Relaxed structures: BeCdSe2

In BeCdSe2, every Cd atom was replaced by Mg or Zn. Each began in the structure of BeCdSe2, and the atoms and the lattice relaxed within its symmetry.

BeMgSe2 (I-42d), relaxed in PBEsol (our DFT code):
{"group": "I-42d", "cell": {"a": 5.634, "c": 10.598}, "sites": [["Be", "4b", 0, 0, 0.5], ["Mg", "4a", 0, 0, 0], ["Se", "8d", 0.2008, 0.75, 0.625]]}

BeMgSe2 (I-42d), relaxed in LDA (GPAW):
{"group": "I-42d", "cell": {"a": 5.579, "c": 10.511}, "sites": [["Be", "4b", 0, 0, 0.5], ["Mg", "4a", 0, 0, 0], ["Se", "8d", 0.2017, 0.75, 0.625]]}

BeZnSe2 (I-42d), relaxed in r2SCAN (our DFT code):
{"group": "I-42d", "cell": {"a": 5.434, "c": 10.711}, "sites": [["Be", "4b", 0, 0, 0.5], ["Se", "8d", 0.2186, 0.75, 0.625], ["Zn", "4a", 0, 0, 0]]}

BeZnSe2 (I-42d), relaxed in PBEsol (our DFT code):
{"group": "I-42d", "cell": {"a": 5.399, "c": 10.649}, "sites": [["Be", "4b", 0, 0, 0.5], ["Se", "8d", 0.2179, 0.75, 0.625], ["Zn", "4a", 0, 0, 0]]}

BeZnSe2 (I-42d), relaxed in LDA (GPAW):
{"group": "I-42d", "cell": {"a": 5.34, "c": 10.553}, "sites": [["Be", "4b", 0, 0, 0.5], ["Se", "8d", 0.2195, 0.75, 0.625], ["Zn", "4a", 0, 0, 0]]}

BeZnSe2 (I-42d), held on the lattice of BeCdSe2, relaxed in r2SCAN (our DFT code):
{"group": "I-42d", "cell": {"a": 5.731, "c": 10.804}, "sites": [["Be", "4b", 0, 0, 0.5], ["Se", "8d", 0.2203, 0.75, 0.625], ["Zn", "4a", 0, 0, 0]]}

BeZnSe2 (I-42d), held on the lattice of BeCdSe2, relaxed in PBEsol (our DFT code):
{"group": "I-42d", "cell": {"a": 5.675, "c": 10.759}, "sites": [["Be", "4b", 0, 0, 0.5], ["Se", "8d", 0.2197, 0.75, 0.625], ["Zn", "4a", 0, 0, 0]]}

BeZnSe2 (I-42d), held on the lattice of BeCdSe2, relaxed in LDA (GPAW):
{"group": "I-42d", "cell": {"a": 5.609, "c": 10.678}, "sites": [["Be", "4b", 0, 0, 0.5], ["Se", "8d", 0.2217, 0.75, 0.625], ["Zn", "4a", 0, 0, 0]]}
